Relaxed structures: Sb2Te3

The crystal structure of Sb2Te3 at 2 GPa was changed from R-3m to Immm, C2/m or C2/c. The composition was held, and the atoms and the lattice relaxed at 2 GPa within each structure's symmetry.

Sb2Te3 (Immm), at 2 GPa, relaxed in PBE+D3(BJ) (VASP):
{"group": "Immm", "cell": {"a": 4.195, "b": 6.169, "c": 22.833}, "sites": [["Sb", "4j", 0, 0.5, 0.0999], ["Sb", "4j", 0, 0.5, 0.3005], ["Te", "2b", 0, 0.5, 0.5], ["Te", "2c", 0, 0, 0.5], ["Te", "4i", 0, 0, 0.1052], ["Te", "4i", 0, 0, 0.3024]]}

Sb2Te3 (C2/m), at 2 GPa, relaxed in PBE+D3(BJ) (VASP):
{"group": "C2/m", "cell": {"a": 14.963, "b": 4.187, "c": 9.349, "beta": 93.77}, "sites": [["Sb", "4i", 0.0212, 0, 0.7947], ["Sb", "4i", 0.2264, 0, 0.203], ["Te", "4i", 0.0728, 0.5, 0.374], ["Te", "4i", 0.134, 0.5, 0.9959], ["Te", "4i", 0.1732, 0, 0.6203]]}

Sb2Te3 (C2/c), at 2 GPa, relaxed in PBE+D3(BJ) (VASP):
{"group": "C2/c", "cell": {"a": 9.865, "b": 7.92, "c": 7.562, "beta": 106.15}, "sites": [["Sb", "8f", 0.2006, 0.3649, 0.6492], ["Te", "4e", 0, 0.3907, 0.25], ["Te", "8f", 0.1178, 0.1151, 0.9621]]}
